Relaxed structures: TiSnSe4

Sheets with different numbers of (100) layers were taken from layered TiSnSe4, stacked as in the bulk. Indices refer to the conventional cell of the ordered crystal (P2/m). On the hexagonal axes of the simpler crystal in which Ti and Sn aren't told apart, (100) is of the type {0001}. Each sheet stands free in vacuum, and its atoms and in-plane lattice relaxed.

A sheet of TiSnSe4 (P2/m), 4 layers, relaxed in PBE+D3(BJ):
24
Lattice="3.6084 0 0 0 6.5905 0 0 0 33.6734" pbc="T T F"
Se 1.804 1.025 6.416
Se 0 4.647 6.367
Sn 1.804 3.311 7.878
Ti 0 0.05 8.031
Se 0 2.115 9.519
Se 1.804 5.595 9.497
Se 0 4.572 12.327
Se 1.804 1.045 12.356
Ti 0 0.029 13.871
Sn 1.804 3.327 13.908
Se 1.804 5.617 15.416
Se 0 2.055 15.467
Se 0 4.597 18.207
Se 1.804 1.034 18.257
Ti 0 0.031 19.802
Sn 1.804 3.325 19.766
Se 0 2.08 21.346
Se 1.804 5.607 21.317
Se 1.804 1.057 24.177
Se 0 4.536 24.154
Ti 0 0.011 25.643
Sn 1.804 3.34 25.795
Se 0 2.004 27.307
Se 1.804 5.626 27.257
